Relaxed structures: Rb2Cu2TiS4

The amount of P in Rb2Cu2TiS4 was varied, by putting it in place of one S atom in cells of 36 and 18 atoms. In each cell the atoms and the lattice relaxed.

P substituting for S in Rb2Cu2TiS4 (P42/mcm), 6.25% P, spin-polarized, relaxed in r2SCAN (VASP):
36
Lattice="-5.6228 5.6228 0 -5.5918 -5.5918 0.0122 5.5929 -0.0299 13.2529" pbc="T T T"
Rb -6.947 -1.324 0.009
Rb -1.336 -1.336 0.006
Rb -4.28 1.343 0.005
S -4.137 -1.462 2.052
S -7.085 1.486 2.052
S -1.481 1.466 2.054
S -4.157 4.142 2.054
Cu -5.604 -2.792 3.322
Ti -2.8 -2.8 3.318
Cu -8.415 0.019 3.322
Cu -2.81 0.002 3.328
Cu -5.621 2.813 3.328
Ti -2.816 2.807 3.318
S -4.136 -4.136 4.582
S -1.466 -1.466 4.59
S -7.065 -1.442 4.582
S -4.151 1.472 4.588
Rb -4.275 -1.33 6.635
Rb 1.353 -1.33 6.617
Rb -6.953 1.348 6.635
Rb -1.33 1.353 6.617
S -4.17 1.453 8.691
S 1.482 1.482 8.67
S -1.487 4.136 8.675
P -1.4 -1.4 8.764
Cu -0.031 -2.814 9.879
Cu -2.814 -0.031 9.879
Cu 2.797 -0.022 9.935
Ti -2.824 2.799 9.933
Cu -0.022 2.797 9.935
Ti -2.807 -2.807 10.026
S 1.44 -1.493 11.176
S -1.493 1.44 11.176
S -1.465 -4.182 11.255
S -4.182 -1.465 11.255
Rb -4.298 1.324 13.257

P substituting for S in Rb2Cu2TiS4 (P42/mcm), 6.25% P, spin-polarized, relaxed in PBEsol (VASP):
36
Lattice="-5.558 5.558 0 -5.5282 -5.5282 0.0114 5.5296 -0.0285 13.0635" pbc="T T T"
Rb -1.326 -1.326 0.003
Rb -4.22 1.338 0.002
S -4.099 -1.432 2.012
S -1.45 1.44 2.014
S -6.99 1.459 2.012
S -4.118 4.108 2.014
Cu -5.537 -2.757 3.275
Ti -2.766 -2.766 3.27
Cu -8.315 0.021 3.275
Cu -2.774 0.004 3.28
Cu -5.554 2.784 3.28
Ti -2.781 2.777 3.271
S -4.098 -4.098 4.526
S -6.971 -1.413 4.528
S -1.435 -1.435 4.535
S -4.113 1.445 4.532
Rb -4.216 -1.323 6.545
Rb 1.34 -1.322 6.528
Rb -6.881 1.342 6.545
Rb -1.322 1.34 6.528
S 1.448 1.448 8.536
S -1.459 4.099 8.541
P -1.377 -1.377 8.616
S -4.134 1.424 8.556
Cu -0.026 -2.794 9.75
Cu -2.794 -0.026 9.75
Cu 2.761 -0.022 9.791
Ti -2.793 2.765 9.792
Cu -0.022 2.761 9.791
Ti -2.775 -2.775 9.875
S 1.409 -1.462 11.023
S -1.462 1.409 11.023
S -1.436 -4.147 11.099
S -4.147 -1.436 11.099
Rb -1.346 -1.346 13.066
Rb -4.241 1.317 13.065
